Relaxed structures: GaAlP2

In GaAlP2, every P atom was replaced by As or Sb. Each began in the structure of GaAlP2, and the atoms and the lattice relaxed within its symmetry.

GaAlP2 (P-4m2), relaxed in PBEsol (VASP):
{"group": "P-4m2", "cell": {"a": 3.859, "c": 5.45}, "sites": [["Al", "1c", 0.5, 0.5, 0.5], ["Ga", "1a", 0, 0, 0], ["P", "2g", 0, 0.5, 0.7504]]}

GaAlP2 (P-4m2), relaxed in LDA (GPAW):
{"group": "P-4m2", "cell": {"a": 3.847, "c": 5.428}, "sites": [["Al", "1c", 0.5, 0.5, 0.5], ["Ga", "1a", 0, 0, 0], ["P", "2g", 0, 0.5, 0.7485]]}

GaAlP2 (P-4m2), relaxed in PBE+D3(BJ) (CP2K):
{"group": "P-4m2", "cell": {"a": 3.861, "c": 5.456}, "sites": [["Al", "1c", 0.5, 0.5, 0.5], ["Ga", "1a", 0, 0, 0], ["P", "2g", 0, 0.5, 0.7483]]}

GaAlAs2 (P-4m2), relaxed in PBEsol (VASP):
{"group": "P-4m2", "cell": {"a": 4.014, "c": 5.664}, "sites": [["Al", "1c", 0.5, 0.5, 0.5], ["As", "2g", 0, 0.5, 0.7499], ["Ga", "1a", 0, 0, 0]]}

GaAlAs2 (P-4m2), relaxed in PBE+D3(BJ) (CP2K):
{"group": "P-4m2", "cell": {"a": 4.024, "c": 5.675}, "sites": [["Al", "1c", 0.5, 0.5, 0.5], ["As", "2g", 0, 0.5, 0.748], ["Ga", "1a", 0, 0, 0]]}

GaAlAs2 (P-4m2), held on the lattice of GaAlP2, relaxed in PBEsol (VASP):
{"group": "P-4m2", "cell": {"a": 3.859, "c": 5.45}, "sites": [["Al", "1c", 0.5, 0.5, 0.5], ["As", "2g", 0, 0.5, 0.7501], ["Ga", "1a", 0, 0, 0]]}

GaAlAs2 (P-4m2), held on the lattice of GaAlP2, relaxed in LDA (GPAW):
{"group": "P-4m2", "cell": {"a": 3.847, "c": 5.428}, "sites": [["Al", "1c", 0.5, 0.5, 0.5], ["As", "2g", 0, 0.5, 0.7486], ["Ga", "1a", 0, 0, 0]]}

GaAlAs2 (P-4m2), held on the lattice of GaAlP2, relaxed in PBE+D3(BJ) (CP2K):
{"group": "P-4m2", "cell": {"a": 3.861, "c": 5.456}, "sites": [["Al", "1c", 0.5, 0.5, 0.5], ["As", "2g", 0, 0.5, 0.748], ["Ga", "1a", 0, 0, 0]]}
